Relaxed structures: Ru2Rh2Co3

Films of Ru2Rh2Co3 with (11-20) faces were cut to different thicknesses. Each has the bulk's composition, and bare surfaces. The in-plane lattice was held at the bulk's, and all atoms relaxed.

Ru2Rh2Co3 (R3m), spin-polarized, relaxed in PBEsol:
{"group": "R3m", "cell": {"a": 2.616, "c": 43.872}, "sites": [["Co", "3a", 0, 0, 0.4302], ["Co", "3a", 0, 0, 0.5687], ["Co", "3a", 0, 0, 0.8589], ["Rh", "3a", 0, 0, 0.1441], ["Rh", "3a", 0, 0, 0.716], ["Ru", "3a", 0, 0, 0.2834], ["Ru", "3a", 0, 0, 0.9988]]}

The (11-20) surface of Ru2Rh2Co3 (R3m), 3.9 Å film, spin-polarized, relaxed in r2SCAN (doubtful):
21
Lattice="14.8332 -0.0003 0 -0.4698 4.5488 0 0 0 15.6163" pbc="T T F"
Rh 8.286 1.609 6.513
Rh 12.286 3.593 6.53
Ru 2.097 1.016 6.6
Ru -0.214 2.237 6.597
Co 10.526 0.298 6.685
Co 6.003 2.882 6.713
Co 3.889 4.262 6.713
Ru 0.083 0.018 7.808
Co 6.299 0.643 7.808
Rh 12.492 1.332 7.808
Co 4.091 1.988 7.808
Co 10.27 2.59 7.808
Ru 1.777 3.231 7.808
Rh 8.042 3.889 7.808
Co 10.526 0.298 8.931
Co 6.003 2.882 8.903
Co 3.889 4.262 8.903
Ru 2.097 1.016 9.016
Ru -0.214 2.237 9.02
Rh 8.286 1.609 9.103
Rh 12.286 3.593 9.087

The (11-20) surface of Ru2Rh2Co3 (R3m), 3.9 Å film, spin-polarized, relaxed in PBEsol:
21
Lattice="14.7017 0.0001 0 -0.4656 4.5073 0 0 0 15.6163" pbc="T T F"
Ru 2.082 0.979 6.596
Rh 8.199 1.609 6.572
Ru -0.189 2.23 6.588
Rh 12.188 3.576 6.568
Co 10.426 0.331 6.699
Co 5.924 2.881 6.707
Co 3.853 4.172 6.704
Ru 0.085 0.016 7.808
Co 6.173 0.63 7.808
Rh 12.417 1.338 7.808
Co 4.072 1.93 7.808
Co 10.19 2.566 7.808
Ru 1.801 3.176 7.808
Rh 7.953 3.862 7.808
Co 10.426 0.331 8.917
Co 5.924 2.881 8.909
Co 3.853 4.172 8.913
Ru 2.082 0.979 9.02
Rh 8.199 1.609 9.044
Ru -0.189 2.23 9.028
Rh 12.188 3.576 9.048

The (11-20) surface of Ru2Rh2Co3 (R3m), 5.2 Å film, spin-polarized, relaxed in r2SCAN (doubtful):
28
Lattice="14.8332 -0.0003 0 -0.4698 4.5488 0 0 0 16.9244" pbc="T T F"
Rh 8.272 1.671 6.519
Rh 12.29 3.576 6.511
Ru 2.076 0.944 6.616
Ru -0.184 2.23 6.59
Co 10.517 0.326 6.764
Co 6.002 2.94 6.816
Co 3.884 4.224 6.818
Co 10.273 2.62 7.745
Ru 1.845 3.154 7.729
Ru -0.431 4.529 7.703
Co 6.259 0.697 7.757
Rh 12.519 1.315 7.772
Co 4.121 1.941 7.796
Rh 8.033 3.947 7.764
Co 3.886 4.215 9.128
Co 10.508 0.346 9.179
Ru 2.08 0.88 9.195
Rh 8.268 1.672 9.161
Ru -0.196 2.255 9.222
Co 6.024 2.972 9.167
Rh 12.284 3.589 9.152
Co 6.237 0.665 10.108
Co 4.119 1.95 10.107
Co 10.282 2.6 10.16
Ru 1.841 3.219 10.309
Ru -0.418 4.504 10.334
Rh 12.525 1.302 10.414
Rh 8.037 3.946 10.405

The (11-20) surface of Ru2Rh2Co3 (R3m), 5.2 Å film, spin-polarized, relaxed in PBEsol:
28
Lattice="14.7017 0.0001 0 -0.4656 4.5073 0 0 0 16.9244" pbc="T T F"
Rh 8.19 1.642 6.543
Rh 12.191 3.546 6.538
Ru 2.063 0.945 6.624
Ru -0.182 2.223 6.604
Co 10.417 0.328 6.756
Co 5.936 2.925 6.803
Co 3.855 4.176 6.8
Ru 1.846 3.149 7.738
Ru -0.435 4.499 7.718
Co 6.195 0.672 7.768
Rh 12.409 1.304 7.753
Co 4.087 1.912 7.787
Co 10.183 2.588 7.766
Rh 7.965 3.897 7.778
Rh 8.198 1.643 9.146
Co 3.854 4.166 9.138
Co 10.415 0.335 9.158
Ru 2.078 0.895 9.186
Ru -0.202 2.245 9.207
Co 5.962 2.926 9.156
Rh 12.176 3.557 9.172
Co 6.169 0.672 10.122
Co 4.087 1.923 10.125
Co 10.184 2.581 10.168
Ru 1.83 3.198 10.301
Ru -0.415 4.476 10.32
Rh 12.424 1.293 10.387
Rh 7.957 3.895 10.381

The (11-20) surface of Ru2Rh2Co3 (R3m), 6.5 Å film, spin-polarized, relaxed in r2SCAN (doubtful):
35
Lattice="14.8332 -0.0003 0 -0.4698 4.5488 0 0 0 18.2325" pbc="T T F"
Rh 12.278 3.605 6.53
Ru 2.121 0.955 6.591
Rh 8.263 1.643 6.557
Ru -0.2 2.244 6.562
Co 10.499 0.341 6.747
Co 5.988 2.886 6.798
Co 3.909 4.201 6.808
Ru 0.078 0.009 7.718
Rh 12.507 1.342 7.735
Ru 1.822 3.181 7.707
Rh 8.019 3.92 7.75
Co 10.279 2.633 7.82
Co 6.258 0.654 7.854
Co 4.117 1.939 7.858
Co 10.514 0.38 9.116
Ru 2.063 0.927 9.116
Rh 8.282 1.651 9.116
Ru -0.173 2.237 9.116
Co 5.992 2.918 9.116
Rh 12.294 3.625 9.116
Co 3.9 4.207 9.116
Co 6.258 0.654 10.379
Co 4.117 1.939 10.374
Co 10.279 2.633 10.413
Ru 0.078 0.009 10.514
Rh 12.507 1.342 10.497
Ru 1.822 3.181 10.525
Rh 8.019 3.92 10.483
Co 5.988 2.886 11.434
Co 3.909 4.201 11.424
Co 10.499 0.341 11.486
Ru 2.121 0.955 11.641
Rh 8.263 1.643 11.675
Ru -0.2 2.244 11.671
Rh 12.278 3.605 11.702

The (11-20) surface of Ru2Rh2Co3 (R3m), 6.5 Å film, spin-polarized, relaxed in PBEsol:
35
Lattice="14.7017 0.0001 0 -0.4656 4.5073 0 0 0 18.2325" pbc="T T F"
Rh 12.155 3.562 6.547
Ru 2.122 0.944 6.601
Rh 8.184 1.628 6.58
Ru -0.194 2.239 6.569
Co 10.403 0.347 6.756
Co 5.926 2.885 6.795
Co 3.876 4.162 6.799
Ru 0.06 0.01 7.716
Rh 12.411 1.325 7.739
Ru 1.834 3.158 7.727
Co 10.183 2.597 7.826
Rh 7.95 3.883 7.769
Co 6.18 0.635 7.851
Co 4.089 1.913 7.857
Co 10.426 0.369 9.116
Ru 2.052 0.916 9.116
Rh 8.206 1.636 9.116
Ru -0.171 2.237 9.116
Co 5.931 2.897 9.116
Rh 12.181 3.577 9.116
Co 3.866 4.165 9.116
Co 6.18 0.635 10.382
Co 4.089 1.913 10.375
Co 10.183 2.597 10.407
Ru 0.06 0.01 10.517
Rh 12.411 1.325 10.493
Ru 1.834 3.158 10.505
Rh 7.95 3.883 10.463
Co 5.926 2.885 11.437
Co 3.876 4.162 11.434
Co 10.403 0.347 11.476
Ru 2.122 0.944 11.631
Rh 8.184 1.628 11.653
Ru -0.194 2.239 11.664
Rh 12.155 3.562 11.685
